Cd4N2Se (Cmcm)

This crystal was derived from Ca4N2Se (Cmcm) by replacing Ca by Cd.

We optimised the atoms and lattice with plane-wave r2SCAN in VASP, keeping the symmetry. For comparison we relaxed it with PBEsol (VASP) and the machine-learned potential PET-OMat-S.

Computing times, on virtual CPUs of a shared Intel Xeon server
Method | k-points | One run
r2SCAN (VASP) | 10×10×3 | 6.7 min on 16 CPUs
PBEsol (VASP) | 10×10×3 | 2.7 min on 6 CPUs
PET-OMat-S | n/a | under 1 s on 1 CPU
One run is the wall time to compute the 14-atom cell from scratch, at fixed geometry with those k-points, plus any analysis of its bands, orbitals and charges, which differs between methods.

A machine-learned potential finds that this structure, once disturbed, distorts and gains at least 37 meV per atom. The density of states is a broadened average over interpolated bands, and can be 20% or more from the value at the Fermi level itself.

Property | r2SCAN | PBEsol | PET-OMat-S
Formation energy (eV/atom) | 0.179 | 0.267 | 0.287
Volume per atom (Å³) | 17.28 | 16.87 | 17.78
Density of states within 0.4 eV of E_F (states/eV per atom) | 0.08 | 0.11 | n/a

It has no band gap in r2SCAN.

At 0 K, PET-OMat-S finds it unstable, with imaginary vibration at the zone centre (down to 107i cm⁻¹). In r2SCAN it is unstable against its elements.

The crystal is orthorhombic (Cmcm). Its primitive cell in POSCAR format:
Cd4N2Se
1.0
1.7827 -5.8811 0
1.7827 5.8811 0
0 0 11.5407
N Cd Se
4 8 2
Direct
0.628 0.372 0.0661
0.372 0.628 0.9339
0.372 0.628 0.5661
0.628 0.372 0.4339
0 0 0
0 0 0.5
0.5742 0.4258 0.25
0.4258 0.5742 0.75
0.7419 0.2581 0.6035
0.2581 0.7419 0.3965
0.2581 0.7419 0.1035
0.7419 0.2581 0.8965
0.8862 0.1138 0.25
0.1138 0.8862 0.75